Relaxed structures: CaO2

Films of CaO2 with (001) faces were cut to different thicknesses. Each has the bulk's composition, and bare surfaces. The in-plane lattice was held at the bulk's, and all atoms relaxed.

The (001) surface of CaO2 (Immm), 6.8 Å film, relaxed in HSE06 (our DFT code):
9
Lattice="3.9713 0 0 0 4.2118 0 0 0 17.5545" pbc="T T F"
O 0 0.735 6.484
O 0 3.476 6.484
Ca 1.986 2.106 6.569
Ca 0 0 8.777
O 1.986 1.374 8.777
O 1.986 2.838 8.777
Ca 1.986 2.106 10.985
O 0 0.735 11.07
O 0 3.476 11.07

The (001) surface of CaO2 (Immm), 6.8 Å film, relaxed in PBEsol (our DFT code):
9
Lattice="3.9805 0 0 0 4.1448 0 0 0 17.5545" pbc="T T F"
O 0 0.743 6.501
O 0 3.402 6.501
Ca 1.99 2.072 6.587
Ca 0 0 8.777
O 1.99 1.333 8.777
O 1.99 2.812 8.777
Ca 1.99 2.072 10.967
O 0 0.743 11.053
O 0 3.402 11.053

The (001) surface of CaO2 (Immm), 6.8 Å film, relaxed in r2SCAN (our DFT code):
9
Lattice="3.9954 0 0 0 4.1774 0 0 0 17.5545" pbc="T T F"
O 0 0.748 6.491
O 0 3.43 6.491
Ca 1.998 2.089 6.573
Ca 0 0 8.777
O 1.998 1.344 8.777
O 1.998 2.833 8.777
Ca 1.998 2.089 10.982
O 0 0.748 11.063
O 0 3.43 11.063

The (001) surface of CaO2 (Immm), 6.8 Å film, relaxed in optB88-vdW (CP2K):
9
Lattice="4.0354 0 0 0 4.1978 0 0 0 17.5545" pbc="T T F"
O 0 0.768 6.476
Ca 2.018 2.099 6.546
O 0 3.43 6.476
Ca 0 0 8.777
O 2.018 1.335 8.777
O 2.018 2.863 8.777
Ca 2.018 2.099 11.009
O 0 0.768 11.078
O 0 3.43 11.078

The (001) surface of CaO2 (Immm), 9.1 Å film, relaxed in HSE06 (our DFT code):
12
Lattice="3.9713 0 0 0 4.2118 0 0 0 19.8318" pbc="T T F"
O 0 0.735 6.47
O 0 3.477 6.47
Ca 1.986 2.106 6.578
Ca 0 0 8.73
O 1.986 1.373 8.783
O 1.986 2.838 8.783
O 0 0.733 11.048
O 0 3.479 11.048
Ca 1.986 2.106 11.102
Ca 0 0 13.253
O 1.986 1.371 13.362
O 1.986 2.841 13.362

The (001) surface of CaO2 (Immm), 9.1 Å film, relaxed in PBEsol (our DFT code):
12
Lattice="3.9805 0 0 0 4.1448 0 0 0 19.8318" pbc="T T F"
O 0 0.742 6.495
O 0 3.402 6.495
Ca 1.99 2.072 6.606
Ca 0 0 8.736
O 1.99 1.332 8.793
O 1.99 2.812 8.793
O 0 0.74 11.039
O 0 3.405 11.039
Ca 1.99 2.072 11.096
Ca 0 0 13.225
O 1.99 1.33 13.337
O 1.99 2.815 13.337

The (001) surface of CaO2 (Immm), 9.1 Å film, relaxed in r2SCAN (our DFT code):
12
Lattice="3.9954 0 0 0 4.1774 0 0 0 19.8318" pbc="T T F"
O 0 0.748 6.48
O 0 3.43 6.48
Ca 1.998 2.089 6.586
Ca 0 0 8.735
O 1.998 1.344 8.788
O 1.998 2.834 8.788
O 0 0.745 11.044
O 0 3.432 11.044
Ca 1.998 2.089 11.097
Ca 0 0 13.246
O 1.998 1.341 13.351
O 1.998 2.836 13.351

The (001) surface of CaO2 (Immm), 9.1 Å film, relaxed in optB88-vdW (CP2K):
12
Lattice="4.0354 0 0 0 4.1978 0 0 0 19.8318" pbc="T T F"
O 0 0.768 6.463
O 0 3.43 6.463
Ca 2.018 2.099 6.553
Ca 0 0 8.733
O 2.018 1.333 8.779
O 2.018 2.864 8.779
O 0 0.765 11.053
Ca 2.018 2.099 11.099
O 0 3.432 11.053
Ca 0 0 13.279
O 2.018 1.331 13.368
O 2.018 2.866 13.368

The (001) surface of CaO2 (Immm), 11.4 Å film, relaxed in HSE06 (our DFT code):
15
Lattice="3.9713 0 0 0 4.2118 0 0 0 22.109" pbc="T T F"
O 0 0.735 6.467
O 0 3.477 6.467
Ca 1.986 2.106 6.567
Ca 0 0 8.737
O 1.986 1.373 8.771
O 1.986 2.838 8.771
O 0 0.733 11.055
Ca 1.986 2.106 11.055
O 0 3.479 11.055
O 1.986 1.373 13.338
O 1.986 2.838 13.338
Ca 0 0 13.372
Ca 1.986 2.106 15.542
O 0 0.735 15.642
O 0 3.477 15.642

The (001) surface of CaO2 (Immm), 11.4 Å film, relaxed in PBEsol (our DFT code):
15
Lattice="3.9805 0 0 0 4.1448 0 0 0 22.109" pbc="T T F"
O 0 0.743 6.501
O 0 3.402 6.501
Ca 1.99 2.072 6.603
Ca 0 0 8.753
O 1.99 1.333 8.788
O 1.99 2.812 8.788
O 0 0.741 11.055
Ca 1.99 2.072 11.055
O 0 3.404 11.055
O 1.99 1.333 13.321
O 1.99 2.812 13.321
Ca 0 0 13.356
Ca 1.99 2.072 15.506
O 0 0.743 15.608
O 0 3.402 15.608

The (001) surface of CaO2 (Immm), 11.4 Å film, relaxed in r2SCAN (our DFT code):
15
Lattice="3.9954 0 0 0 4.1774 0 0 0 22.109" pbc="T T F"
O 0 0.748 6.481
O 0 3.43 6.481
Ca 1.998 2.089 6.577
Ca 0 0 8.745
O 1.998 1.344 8.778
O 1.998 2.834 8.778
O 0 0.746 11.055
Ca 1.998 2.089 11.055
O 0 3.432 11.055
O 1.998 1.344 13.331
O 1.998 2.834 13.331
Ca 0 0 13.364
Ca 1.998 2.089 15.532
O 0 0.748 15.628
O 0 3.43 15.628

The (001) surface of CaO2 (Immm), 11.4 Å film, relaxed in optB88-vdW (CP2K):
15
Lattice="4.0354 0 0 0 4.1978 0 0 0 22.109" pbc="T T F"
O 0 0.768 6.449
O 0 3.43 6.449
Ca 2.018 2.099 6.535
Ca 0 0 8.732
O 2.018 1.334 8.766
O 2.018 2.864 8.766
O 0 0.766 11.055
Ca 2.018 2.099 11.055
O 0 3.432 11.055
O 2.018 1.334 13.343
O 2.018 2.864 13.343
Ca 0 0 13.377
Ca 2.018 2.099 15.574
O 0 0.768 15.66
O 0 3.43 15.66

The (001) surface of CaO2 (Immm), 13.7 Å film, relaxed in HSE06 (our DFT code):
18
Lattice="3.9713 0 0 0 4.2118 0 0 0 24.3863" pbc="T T F"
O 0 0.735 6.46
O 0 3.477 6.46
Ca 1.986 2.106 6.563
Ca 0 0 8.727
O 1.986 1.373 8.768
O 1.986 2.838 8.768
O 0 0.733 11.043
O 0 3.479 11.043
Ca 1.986 2.106 11.061
Ca 0 0 13.325
O 1.986 1.373 13.343
O 1.986 2.839 13.343
O 0 0.733 15.618
O 0 3.479 15.618
Ca 1.986 2.106 15.659
Ca 0 0 17.823
O 1.986 1.371 17.926
O 1.986 2.841 17.926

The (001) surface of CaO2 (Immm), 13.7 Å film, relaxed in PBEsol (our DFT code):
18
Lattice="3.9805 0 0 0 4.1448 0 0 0 24.3863" pbc="T T F"
O 0 0.743 6.503
O 0 3.402 6.503
Ca 1.99 2.072 6.609
Ca 0 0 8.751
O 1.99 1.333 8.795
O 1.99 2.812 8.795
O 0 0.741 11.051
Ca 1.99 2.072 11.071
O 0 3.404 11.051
Ca 0 0 13.315
O 1.99 1.332 13.335
O 1.99 2.813 13.335
O 0 0.74 15.592
Ca 1.99 2.072 15.635
O 0 3.405 15.592
Ca 0 0 17.778
O 1.99 1.33 17.883
O 1.99 2.815 17.883

The (001) surface of CaO2 (Immm), 13.7 Å film, relaxed in r2SCAN (our DFT code):
18
Lattice="3.9954 0 0 0 4.1774 0 0 0 24.3863" pbc="T T F"
O 0 0.748 6.478
O 0 3.43 6.478
Ca 1.998 2.089 6.577
Ca 0 0 8.738
O 1.998 1.344 8.779
O 1.998 2.834 8.779
O 0 0.746 11.046
O 0 3.432 11.046
Ca 1.998 2.089 11.065
Ca 0 0 13.322
O 1.998 1.343 13.34
O 1.998 2.834 13.34
O 0 0.745 15.607
Ca 1.998 2.089 15.648
O 0 3.432 15.607
Ca 0 0 17.809
O 1.998 1.341 17.908
O 1.998 2.836 17.908

The (001) surface of CaO2 (Immm), 13.7 Å film, relaxed in optB88-vdW (CP2K):
18
Lattice="4.0354 0 0 0 4.1978 0 0 0 24.3863" pbc="T T F"
O 0 0.767 6.429
O 0 3.43 6.429
Ca 2.018 2.099 6.515
Ca 0 0 8.708
O 2.018 1.334 8.746
O 2.018 2.864 8.746
O 0 0.766 11.032
O 0 3.432 11.032
Ca 2.018 2.099 11.053
Ca 0 0 13.334
O 2.018 1.333 13.355
O 2.018 2.865 13.355
O 0 0.765 15.641
O 0 3.433 15.641
Ca 2.018 2.099 15.678
Ca 0 0 17.871
O 2.018 1.331 17.958
O 2.018 2.866 17.958
